Relaxed structures: Mo4S2Se5Te

In Mo4S2Se5Te, every Mo atom was replaced by W or Re. Each began in the structure of Mo4S2Se5Te, and the atoms and the lattice relaxed within its symmetry.

Mo4S2Se5Te (P3m1), relaxed in rev-vdW-DF2 (VASP):
{"group": "P3m1", "cell": {"a": 3.295, "c": 25.973}, "sites": [["Mo", "1a", 0, 0, 0.1319], ["Mo", "1a", 0, 0, 0.6159], ["Mo", "1b", "1/3", "2/3", 0.3738], ["Mo", "1b", "1/3", "2/3", 0.8818], ["S", "1a", 0, 0, 0.3149], ["S", "1a", 0, 0, 0.4327], ["Se", "1a", 0, 0, 0.9459], ["Se", "1b", "1/3", "2/3", 0.0671], ["Se", "1b", "1/3", "2/3", 0.1965], ["Se", "1b", "1/3", "2/3", 0.5512], ["Se", "1b", "1/3", "2/3", 0.6806], ["Te", "1a", 0, 0, 0.8077]]}

Mo4S2Se5Te (P3m1), relaxed in LDA (SIESTA):
{"group": "P3m1", "cell": {"a": 3.263, "c": 25.377}, "sites": [["Mo", "1a", 0, 0, 0.1321], ["Mo", "1a", 0, 0, 0.6156], ["Mo", "1b", "1/3", "2/3", 0.3738], ["Mo", "1b", "1/3", "2/3", 0.882], ["S", "1a", 0, 0, 0.3139], ["S", "1a", 0, 0, 0.4336], ["Se", "1a", 0, 0, 0.9478], ["Se", "1b", "1/3", "2/3", 0.0657], ["Se", "1b", "1/3", "2/3", 0.1984], ["Se", "1b", "1/3", "2/3", 0.5492], ["Se", "1b", "1/3", "2/3", 0.6819], ["Te", "1a", 0, 0, 0.8061]]}

W4S2Se5Te (P3m1), relaxed in r2SCAN+rVV10 (VASP):
{"group": "P3m1", "cell": {"a": 3.291, "c": 26.277}, "sites": [["S", "1a", 0, 0, 0.3158], ["S", "1a", 0, 0, 0.4316], ["Se", "1a", 0, 0, 0.945], ["Se", "1b", "1/3", "2/3", 0.0682], ["Se", "1b", "1/3", "2/3", 0.1951], ["Se", "1b", "1/3", "2/3", 0.5524], ["Se", "1b", "1/3", "2/3", 0.6794], ["Te", "1a", 0, 0, 0.8093], ["W", "1a", 0, 0, 0.1316], ["W", "1a", 0, 0, 0.6159], ["W", "1b", "1/3", "2/3", 0.3737], ["W", "1b", "1/3", "2/3", 0.882]]}

W4S2Se5Te (P3m1), relaxed in LDA (SIESTA):
{"group": "P3m1", "cell": {"a": 3.263, "c": 25.352}, "sites": [["S", "1a", 0, 0, 0.3137], ["S", "1a", 0, 0, 0.4339], ["Se", "1a", 0, 0, 0.9483], ["Se", "1b", "1/3", "2/3", 0.0651], ["Se", "1b", "1/3", "2/3", 0.1987], ["Se", "1b", "1/3", "2/3", 0.5489], ["Se", "1b", "1/3", "2/3", 0.6826], ["Te", "1a", 0, 0, 0.8056], ["W", "1a", 0, 0, 0.1319], ["W", "1a", 0, 0, 0.6157], ["W", "1b", "1/3", "2/3", 0.3738], ["W", "1b", "1/3", "2/3", 0.8819]]}

Re4S2Se5Te (P3m1), spin-polarized, unstable to distortion according to a learned potential, relaxed in rev-vdW-DF2 (VASP):
{"group": "P3m1", "cell": {"a": 3.284, "c": 25.651}, "sites": [["Re", "1a", 0, 0, 0.1344], ["Re", "1a", 0, 0, 0.613], ["Re", "1b", "1/3", "2/3", 0.374], ["Re", "1b", "1/3", "2/3", 0.8836], ["S", "1a", 0, 0, 0.3161], ["S", "1a", 0, 0, 0.4317], ["Se", "1a", 0, 0, 0.9472], ["Se", "1b", "1/3", "2/3", 0.0687], ["Se", "1b", "1/3", "2/3", 0.2003], ["Se", "1b", "1/3", "2/3", 0.5475], ["Se", "1b", "1/3", "2/3", 0.6789], ["Te", "1a", 0, 0, 0.8047]]}

Re4S2Se5Te (P3m1), spin-polarized, unstable to distortion according to a learned potential, relaxed in LDA (SIESTA):
{"group": "P3m1", "cell": {"a": 3.213, "c": 25.296}, "sites": [["Re", "1a", 0, 0, 0.1348], ["Re", "1a", 0, 0, 0.6121], ["Re", "1b", "1/3", "2/3", 0.3737], ["Re", "1b", "1/3", "2/3", 0.8842], ["S", "1a", 0, 0, 0.3144], ["S", "1a", 0, 0, 0.4331], ["Se", "1a", 0, 0, 0.9505], ["Se", "1b", "1/3", "2/3", 0.0666], ["Se", "1b", "1/3", "2/3", 0.2036], ["Se", "1b", "1/3", "2/3", 0.5434], ["Se", "1b", "1/3", "2/3", 0.6804], ["Te", "1a", 0, 0, 0.8031]]}
